Relaxed structures: Ru7Al

Shear strain was applied to Ru7Al between [110] and [001]. The strain is the decrease of the right angle between them, in hundredths of a radian. Only the atoms relaxed in the strained cells.

Ru7Al (Fm-3m), relaxed in r2SCAN (VASP):
{"group": "Fm-3m", "cell": {"a": 7.586}, "sites": [["Al", "4b", 0, 0, 0.5], ["Ru", "4a", 0, 0, 0], ["Ru", "24d", 0, 0.25, 0.25]]}

Ru7Al (Fm-3m), relaxed in N12 (VASP):
{"group": "Fm-3m", "cell": {"a": 7.562}, "sites": [["Al", "4b", 0, 0, 0.5], ["Ru", "4a", 0, 0, 0], ["Ru", "24d", 0, 0.25, 0.25]]}

Ru7Al (Fm-3m), +2.25% shear strain between [110] and [001], relaxed in r2SCAN (VASP):
{"group": "C2/m", "cell": {"a": 9.192, "b": 5.364, "c": 5.364, "beta": 124.4}, "sites": [["Al", "2d", 0, 0.5, 0.5], ["Ru", "2a", 0, 0, 0], ["Ru", "2b", 0, 0.5, 0], ["Ru", "2c", 0, 0, 0.5], ["Ru", "4e", 0.25, 0.25, 0], ["Ru", "4f", 0.25, 0.25, 0.5]]}

Ru7Al (Fm-3m), +2.25% shear strain between [110] and [001], relaxed in PBEsol (VASP):
{"group": "C2/m", "cell": {"a": 9.144, "b": 5.336, "c": 5.336, "beta": 124.4}, "sites": [["Al", "2d", 0, 0.5, 0.5], ["Ru", "2a", 0, 0, 0], ["Ru", "2b", 0, 0.5, 0], ["Ru", "2c", 0, 0, 0.5], ["Ru", "4e", 0.25, 0.25, 0], ["Ru", "4f", 0.25, 0.25, 0.5]]}

Ru7Al (Fm-3m), +2.25% shear strain between [110] and [001], relaxed in N12 (VASP):
{"group": "C2/m", "cell": {"a": 9.164, "b": 5.347, "c": 5.348, "beta": 124.4}, "sites": [["Al", "2d", 0, 0.5, 0.5], ["Ru", "2a", 0, 0, 0], ["Ru", "2b", 0, 0.5, 0], ["Ru", "2c", 0, 0, 0.5], ["Ru", "4e", 0.25, 0.25, 0], ["Ru", "4f", 0.25, 0.25, 0.5]]}

Ru7Al (Fm-3m), +4.5% shear strain between [110] and [001], relaxed in r2SCAN (VASP):
{"group": "C2/m", "cell": {"a": 9.094, "b": 5.364, "c": 5.365, "beta": 123.54}, "sites": [["Al", "2d", 0, 0.5, 0.5], ["Ru", "2a", 0, 0, 0], ["Ru", "2b", 0, 0.5, 0], ["Ru", "2c", 0, 0, 0.5], ["Ru", "4e", 0.25, 0.25, 0], ["Ru", "4f", 0.25, 0.25, 0.5]]}

Ru7Al (Fm-3m), +4.5% shear strain between [110] and [001], relaxed in PBEsol (VASP):
{"group": "C2/m", "cell": {"a": 9.047, "b": 5.336, "c": 5.337, "beta": 123.54}, "sites": [["Al", "2d", 0, 0.5, 0.5], ["Ru", "2a", 0, 0, 0], ["Ru", "2b", 0, 0.5, 0], ["Ru", "2c", 0, 0, 0.5], ["Ru", "4e", 0.25, 0.25, 0], ["Ru", "4f", 0.25, 0.25, 0.5]]}

Ru7Al (Fm-3m), +4.5% shear strain between [110] and [001], relaxed in N12 (VASP):
{"group": "C2/m", "cell": {"a": 9.066, "b": 5.347, "c": 5.349, "beta": 123.54}, "sites": [["Al", "2d", 0, 0.5, 0.5], ["Ru", "2a", 0, 0, 0], ["Ru", "2b", 0, 0.5, 0], ["Ru", "2c", 0, 0, 0.5], ["Ru", "4e", 0.25, 0.25, 0], ["Ru", "4f", 0.25, 0.25, 0.5]]}

Ru7Al (Fm-3m), +6.75% shear strain between [110] and [001], relaxed in r2SCAN (VASP):
{"group": "C2/m", "cell": {"a": 8.996, "b": 5.364, "c": 5.367, "beta": 122.67}, "sites": [["Al", "2d", 0, 0.5, 0.5], ["Ru", "2a", 0, 0, 0], ["Ru", "2b", 0, 0.5, 0], ["Ru", "2c", 0, 0, 0.5], ["Ru", "4e", 0.25, 0.25, 0], ["Ru", "4f", 0.25, 0.25, 0.5]]}

Ru7Al (Fm-3m), +6.75% shear strain between [110] and [001], relaxed in PBEsol (VASP):
{"group": "C2/m", "cell": {"a": 8.949, "b": 5.336, "c": 5.339, "beta": 122.67}, "sites": [["Al", "2d", 0, 0.5, 0.5], ["Ru", "2a", 0, 0, 0], ["Ru", "2b", 0, 0.5, 0], ["Ru", "2c", 0, 0, 0.5], ["Ru", "4e", 0.25, 0.25, 0], ["Ru", "4f", 0.25, 0.25, 0.5]]}

Ru7Al (Fm-3m), +6.75% shear strain between [110] and [001], relaxed in N12 (VASP):
{"group": "C2/m", "cell": {"a": 8.968, "b": 5.347, "c": 5.35, "beta": 122.67}, "sites": [["Al", "2d", 0, 0.5, 0.5], ["Ru", "2a", 0, 0, 0], ["Ru", "2b", 0, 0.5, 0], ["Ru", "2c", 0, 0, 0.5], ["Ru", "4e", 0.25, 0.25, 0], ["Ru", "4f", 0.25, 0.25, 0.5]]}
